Relaxed structures: ZrSn2S6

Sheets with different numbers of (0001) layers were taken from layered ZrSn2S6, stacked as in the bulk. Each sheet stands free in vacuum, and its atoms and in-plane lattice relaxed.

ZrSn2S6 (P-31m), relaxed in rVV10 (our DFT code):
{"group": "P-31m", "cell": {"a": 6.482, "c": 5.894}, "sites": [["S", "6k", 0, 0.3335, 0.2514], ["Sn", "2c", "1/3", "2/3", 0], ["Zr", "1a", 0, 0, 0]]}

ZrSn2S6 (P-31m), relaxed in LDA (SIESTA):
{"group": "P-31m", "cell": {"a": 6.333, "c": 5.655}, "sites": [["S", "6k", 0, 0.3322, 0.2614], ["Sn", "2c", "1/3", "2/3", 0], ["Zr", "1a", 0, 0, 0]]}

A sheet of ZrSn2S6 (P-31m), 1 layer, relaxed in HSE06+D3 (VASP):
9
Lattice="6.3504 0 0 -3.1752 5.4996 0 0 0 15.9632" pbc="T T F"
S 4.209 0 6.528
S 1.071 1.855 6.528
S -2.104 3.645 6.528
Zr 0 0 7.982
Sn 3.175 1.833 7.982
Sn 0 3.666 7.982
S 2.142 0 9.435
S -1.071 1.855 9.435
S 2.104 3.645 9.435

A sheet of ZrSn2S6 (P-31m), 1 layer, relaxed in rVV10 (our DFT code):
9
Lattice="6.468 0 0 -3.234 5.6015 0 0 0 15.9632" pbc="T T F"
S 4.306 0 6.498
S 1.081 1.872 6.498
S -2.153 3.729 6.498
Zr 0 0 7.982
Sn 3.234 1.867 7.982
Sn 0 3.734 7.982
S 2.162 0 9.465
S -1.081 1.872 9.465
S 2.153 3.729 9.465

A sheet of ZrSn2S6 (P-31m), 1 layer, relaxed in r2SCAN+D3(BJ) (our DFT code):
9
Lattice="6.3702 0 0 -3.1851 5.5168 0 0 0 15.9632" pbc="T T F"
S 4.223 0 6.522
S 1.074 1.86 6.522
S -2.111 3.657 6.522
Zr 0 0 7.982
Sn 3.185 1.839 7.982
Sn 0 3.678 7.982
S 2.147 0 9.441
S -1.074 1.86 9.441
S 2.111 3.657 9.441

A sheet of ZrSn2S6 (P-31m), 1 layer, relaxed in LDA (SIESTA):
9
Lattice="6.3061 0 0 -3.1531 5.4613 0 0 0 15.9632" pbc="T T F"
S 4.201 0 6.502
S 1.052 1.823 6.502
S -2.101 3.639 6.502
Zr 0 0 7.982
Sn 3.153 1.82 7.982
Sn 0 3.641 7.982
S 2.105 0 9.461
S -1.052 1.823 9.461
S 2.101 3.639 9.461

A sheet of ZrSn2S6 (P-31m), 2 layers, relaxed in HSE06+D3 (VASP):
18
Lattice="6.3494 0 0 -3.1747 5.4987 0 0 0 21.8609" pbc="T T F"
S 4.193 0 6.393
S 1.078 1.868 6.393
S -2.096 3.631 6.393
Zr 0 0 7.794
Sn 3.175 1.833 7.869
Sn 0 3.666 7.869
S 2.125 0 9.297
S -1.063 1.841 9.297
S 2.112 3.658 9.297
S 4.224 0 12.564
S 1.063 1.841 12.564
S -2.112 3.658 12.564
Sn 3.175 1.833 13.992
Sn 0 3.666 13.992
Zr 0 0 14.067
S 2.157 0 15.468
S -1.078 1.868 15.468
S 2.096 3.631 15.468

A sheet of ZrSn2S6 (P-31m), 2 layers, relaxed in rVV10 (our DFT code) (doubtful: the cells may differ in a second way, such as a distortion that only some of them made, so their differences needn't come from the stated change):
18
Lattice="6.4769 0 0 -3.2384 5.6092 0 0 0 21.8609" pbc="T T F"
S 4.247 0 6.51
S 1.115 1.931 6.51
S -2.123 3.678 6.51
Zr 0 0 7.707
Sn 3.238 1.87 8.11
Sn 0 3.739 8.11
S 2.085 0 9.467
S -1.042 1.805 9.467
S 2.196 3.804 9.467
S 4.392 0 12.394
S 1.042 1.805 12.394
S -2.196 3.804 12.394
Sn 3.238 1.87 13.751
Sn 0 3.739 13.751
Zr 0 0 14.154
S 2.23 0 15.351
S -1.115 1.931 15.351
S 2.123 3.678 15.351

A sheet of ZrSn2S6 (P-31m), 2 layers, relaxed in r2SCAN+D3(BJ) (our DFT code):
18
Lattice="6.3691 0 0 -3.1845 5.5158 0 0 0 21.8609" pbc="T T F"
S 4.187 0 6.478
S 1.091 1.89 6.478
S -2.093 3.626 6.478
Zr 0 0 7.807
Sn 3.185 1.839 7.991
Sn 0 3.677 7.991
S 2.108 0 9.393
S -1.054 1.826 9.393
S 2.131 3.69 9.393
S 4.261 0 12.468
S 1.054 1.826 12.468
S -2.131 3.69 12.468
Sn 3.185 1.839 13.87
Sn 0 3.677 13.87
Zr 0 0 14.054
S 2.182 0 15.383
S -1.091 1.89 15.383
S 2.093 3.626 15.383

A sheet of ZrSn2S6 (P-31m), 2 layers, relaxed in LDA (SIESTA) (doubtful: the cells may differ in a second way, such as a distortion that only some of them made, so their differences needn't come from the stated change):
18
Lattice="6.3233 0 0 -3.1617 5.4761 0 0 0 21.8609" pbc="T T F"
S 4.125 0 6.656
S 1.099 1.904 6.656
S -2.063 3.572 6.656
Zr 0 0 7.812
Sn 3.162 1.825 8.259
Sn 0 3.651 8.259
S 1.999 0 9.595
S -1 1.732 9.595
S 2.162 3.745 9.595
S 4.324 0 12.266
S 1 1.732 12.266
S -2.162 3.745 12.266
Sn 3.162 1.825 13.602
Sn 0 3.651 13.602
Zr 0 0 14.049
S 2.198 0 15.204
S -1.099 1.904 15.204
S 2.063 3.572 15.204

A sheet of ZrSn2S6 (P-31m), 3 layers, relaxed in HSE06+D3 (VASP):
27
Lattice="6.3489 0 0 -3.1744 5.4983 0 0 0 27.7585" pbc="T T F"
S 4.193 0 6.26
S 1.078 1.867 6.26
S -2.096 3.631 6.26
Zr 0 0 7.663
Sn 3.174 1.833 7.734
Sn 0 3.666 7.734
S 2.126 0 9.163
S -1.063 1.841 9.163
S 2.112 3.657 9.163
S 4.208 0 12.429
S 1.07 1.854 12.429
S -2.104 3.644 12.429
Zr 0 0 13.879
Sn 3.174 1.833 13.879
Sn 0 3.666 13.879
S 2.141 0 15.33
S -1.07 1.854 15.33
S 2.104 3.644 15.33
S 4.223 0 18.595
S 1.063 1.841 18.595
S -2.112 3.657 18.595
Sn 3.174 1.833 20.025
Sn 0 3.666 20.025
Zr 0 0 20.095
S 2.156 0 21.499
S -1.078 1.867 21.499
S 2.096 3.631 21.499

A sheet of ZrSn2S6 (P-31m), 3 layers, relaxed in rVV10 (our DFT code) (doubtful: the cells may differ in a second way, such as a distortion that only some of them made, so their differences needn't come from the stated change):
27
Lattice="6.4808 0 0 -3.2404 5.6125 0 0 0 27.7585" pbc="T T F"
S 4.246 0 6.54
S 1.118 1.936 6.54
S -2.123 3.677 6.54
Zr 0 0 7.724
Sn 3.24 1.871 8.143
Sn 0 3.742 8.143
S 2.08 0 9.494
S -1.04 1.801 9.494
S 2.2 3.811 9.494
S 4.319 0 12.397
S 1.081 1.872 12.397
S -2.16 3.74 12.397
Zr 0 0 13.879
Sn 3.24 1.871 13.879
Sn 0 3.742 13.879
S 2.162 0 15.361
S -1.081 1.872 15.361
S 2.16 3.74 15.361
S 4.401 0 18.265
S 1.04 1.801 18.265
S -2.2 3.811 18.265
Sn 3.24 1.871 19.616
Sn 0 3.742 19.616
Zr 0 0 20.034
S 2.235 0 21.218
S -1.118 1.936 21.218
S 2.123 3.677 21.218

A sheet of ZrSn2S6 (P-31m), 3 layers, relaxed in r2SCAN+D3(BJ) (our DFT code):
27
Lattice="6.3687 0 0 -3.1844 5.5155 0 0 0 27.7585" pbc="T T F"
S 4.183 0 6.442
S 1.093 1.893 6.442
S -2.091 3.622 6.442
Zr 0 0 7.756
Sn 3.184 1.838 7.96
Sn 0 3.677 7.96
S 2.103 0 9.356
S -1.052 1.821 9.356
S 2.133 3.694 9.356
S 4.224 0 12.422
S 1.073 1.858 12.422
S -2.112 3.658 12.422
Zr 0 0 13.879
Sn 3.184 1.838 13.879
Sn 0 3.677 13.879
S 2.145 0 15.336
S -1.073 1.858 15.336
S 2.112 3.658 15.336
S 4.265 0 18.403
S 1.052 1.821 18.403
S -2.133 3.694 18.403
Sn 3.184 1.838 19.798
Sn 0 3.677 19.798
Zr 0 0 20.003
S 2.186 0 21.317
S -1.093 1.893 21.317
S 2.091 3.622 21.317

A sheet of ZrSn2S6 (P-31m), 3 layers, relaxed in LDA (SIESTA) (doubtful: the cells may differ in a second way, such as a distortion that only some of them made, so their differences needn't come from the stated change):
27
Lattice="6.3234 0 0 -3.1617 5.4762 0 0 0 27.7585" pbc="T T F"
S 4.118 0 6.773
S 1.103 1.91 6.773
S -2.059 3.566 6.773
Zr 0 0 7.911
Sn 3.162 1.825 8.38
Sn 0 3.651 8.38
S 1.99 0 9.708
S -0.995 1.723 9.708
S 2.167 3.753 9.708
S 4.221 0 12.397
S 1.051 1.821 12.397
S -2.11 3.655 12.397
Zr 0 0 13.879
Sn 3.162 1.825 13.879
Sn 0 3.651 13.879
S 2.103 0 15.361
S -1.051 1.821 15.361
S 2.11 3.655 15.361
S 4.334 0 18.05
S 0.995 1.723 18.05
S -2.167 3.753 18.05
Sn 3.162 1.825 19.379
Sn 0 3.651 19.379
Zr 0 0 19.847
S 2.205 0 20.986
S -1.103 1.91 20.986
S 2.059 3.566 20.986
